Relaxed structures: Y6In2CO

One point defect at a time was put into Y6In2CO: Y vacancy; In-on-Y antisite; O interstitial. The perfect cell has 30 atoms. Its lattice was held, and the atoms relaxed.

A neutral Y vacancy in Y6In2CO (Fm-3m), 30-atom cell, relaxed in r2SCAN:
{"group": "Fmm2", "cell": {"a": 9.682, "b": 29.047, "c": 9.682}, "sites": [["C", "4a", 0, 0, 0.6564], ["C", "8c", 0, 0.166, 0.1647], ["In", "8b", 0.25, 0.25, 0.4159], ["In", "16e", 0.2432, 0.0847, 0.417], ["O", "4a", 0, 0, 0.1819], ["O", "8c", 0, 0.1668, 0.6669], ["Y", "4a", 0, 0, 0.4188], ["Y", "8c", 0, 0.0802, 0.6842], ["Y", "8c", 0, 0.0808, 0.1485], ["Y", "8c", 0, 0.1649, 0.4147], ["Y", "8c", 0, 0.1682, 0.9171], ["Y", "8c", 0, 0.249, 0.1662], ["Y", "8d", 0.2462, 0, 0.6701], ["Y", "16e", 0.2489, 0.1648, 0.1657]]}

A neutral Y vacancy in Y6In2CO (Fm-3m), 30-atom cell, relaxed in PBEsol:
{"group": "Fmm2", "cell": {"a": 9.579, "b": 28.737, "c": 9.579}, "sites": [["C", "4a", 0, 0, 0.6569], ["C", "8c", 0, 0.1658, 0.165], ["In", "8b", 0.25, 0.25, 0.4159], ["In", "16e", 0.2429, 0.0849, 0.4169], ["O", "4a", 0, 0, 0.1809], ["O", "8c", 0, 0.1666, 0.6666], ["Y", "4a", 0, 0, 0.4189], ["Y", "8c", 0, 0.0806, 0.6835], ["Y", "8c", 0, 0.081, 0.1491], ["Y", "8c", 0, 0.1653, 0.4151], ["Y", "8c", 0, 0.1683, 0.917], ["Y", "8c", 0, 0.2491, 0.1661], ["Y", "8d", 0.2468, 0, 0.67], ["Y", "16e", 0.2491, 0.1649, 0.1659]]}

A neutral In-on-Y antisite in Y6In2CO (Fm-3m), 30-atom cell, relaxed in r2SCAN:
{"group": "Fmm2", "cell": {"a": 9.682, "b": 29.047, "c": 9.682}, "sites": [["C", "4a", 0, 0, 0.6704], ["C", "8c", 0, 0.1662, 0.1646], ["In", "4a", 0, 0, 0.9057], ["In", "8b", 0.25, 0.25, 0.415], ["In", "16e", 0.2453, 0.0848, 0.4156], ["O", "4a", 0, 0, 0.2096], ["O", "8c", 0, 0.1673, 0.6645], ["Y", "4a", 0, 0, 0.4303], ["Y", "8c", 0, 0.0815, 0.1548], ["Y", "8c", 0, 0.0829, 0.6756], ["Y", "8c", 0, 0.1664, 0.4131], ["Y", "8c", 0, 0.1693, 0.9164], ["Y", "8c", 0, 0.2492, 0.165], ["Y", "8d", 0.244, 0, 0.162], ["Y", "16e", 0.2483, 0.1654, 0.165]]}

A neutral In-on-Y antisite in Y6In2CO (Fm-3m), 30-atom cell, relaxed in PBEsol:
{"group": "Fmm2", "cell": {"a": 9.579, "b": 28.737, "c": 9.579}, "sites": [["C", "4a", 0, 0, 0.6693], ["C", "8c", 0, 0.166, 0.165], ["In", "4a", 0, 0, 0.9052], ["In", "8b", 0.25, 0.25, 0.4152], ["In", "16e", 0.2455, 0.0846, 0.4157], ["O", "4a", 0, 0, 0.2055], ["O", "8c", 0, 0.1672, 0.6645], ["Y", "4a", 0, 0, 0.4293], ["Y", "8c", 0, 0.0818, 0.1563], ["Y", "8c", 0, 0.0831, 0.6746], ["Y", "8c", 0, 0.1667, 0.4137], ["Y", "8c", 0, 0.1693, 0.9163], ["Y", "8c", 0, 0.2492, 0.1651], ["Y", "8d", 0.2448, 0, 0.1629], ["Y", "16e", 0.2487, 0.1654, 0.1653]]}

A neutral O interstitial in Y6In2CO (Fm-3m), 30-atom cell, relaxed in r2SCAN:
{"group": "Immm", "cell": {"a": 6.846, "b": 6.846, "c": 29.047}, "sites": [["C", "2b", 0, 0.5, 0.5], ["C", "4j", 0, 0.5, 0.1673], ["In", "4i", 0, 0, 0.0925], ["In", "4i", 0, 0, 0.2506], ["In", "4i", 0, 0, 0.4172], ["O", "2a", 0, 0, 0], ["O", "2d", 0, 0.5, 0], ["O", "4j", 0, 0.5, 0.3329], ["Y", "4j", 0, 0.5, 0.0847], ["Y", "4j", 0, 0.5, 0.2497], ["Y", "4j", 0, 0.5, 0.4165], ["Y", "8n", 0.2411, 0.2388, 0], ["Y", "16o", 0.248, 0.251, 0.1672]]}

A neutral O interstitial in Y6In2CO (Fm-3m), 30-atom cell, relaxed in PBEsol:
{"group": "Immm", "cell": {"a": 6.773, "b": 6.773, "c": 28.737}, "sites": [["C", "2b", 0, 0.5, 0.5], ["C", "4j", 0, 0.5, 0.1671], ["In", "4i", 0, 0, 0.0919], ["In", "4i", 0, 0, 0.2503], ["In", "4i", 0, 0, 0.4173], ["O", "2a", 0, 0, 0], ["O", "2d", 0, 0.5, 0], ["O", "4j", 0, 0.5, 0.333], ["Y", "4j", 0, 0.5, 0.0845], ["Y", "4j", 0, 0.5, 0.2497], ["Y", "4j", 0, 0.5, 0.4166], ["Y", "8n", 0.2417, 0.2402, 0], ["Y", "16o", 0.2488, 0.2511, 0.1671]]}
